Crystal record: TaMoS2Te2 (P-6m2)

This crystal was built from WMoS2Te2 (P-6m2; itself made from WS2 by substitution) by replacing W by Ta.

How was it computed?
PBE+D3(BJ): plane-wave DFT (GPAW), gave the structure

Computing times, on virtual CPUs of a shared server
Method | k-points | One run
PBE+D3(BJ) (GPAW) | 14×14×3 | 2.8 min on 2 CPUs
r2SCAN+rVV10 (VASP) | 14×14×3 | not given
One run is the wall time to compute the 6-atom cell from scratch, at fixed geometry with those k-points, plus any analysis of its bands, orbitals and charges, which differs between methods.

The density of states is a broadened average over interpolated bands, and can be 20% or more from the value at the Fermi level itself. The formation energy's elemental references include the S8 molecule.

What does the calculation predict?
Property | PBE+D3(BJ)
Formation energy (eV/atom) | −0.732
Volume per atom (Å³) | 21.00
Density of states at E_F (states/eV per atom) | 0.59

It has no band gap in PBE+D3(BJ), and the states at the Fermi level are mainly Ta d and Mo d.

Where are the atoms?
The crystal is hexagonal (P-6m2). Its primitive cell in extended XYZ format, in Å:
6
Lattice="3.3655 0 0 -1.6827 2.9146 0 0 0 12.8425" pbc="T T T"
S 0 1.943 11.295
S 0 1.943 1.547
Mo 0 1.943 6.421
Te 0 0 4.542
Te 0 0 8.3
Ta 0 0 0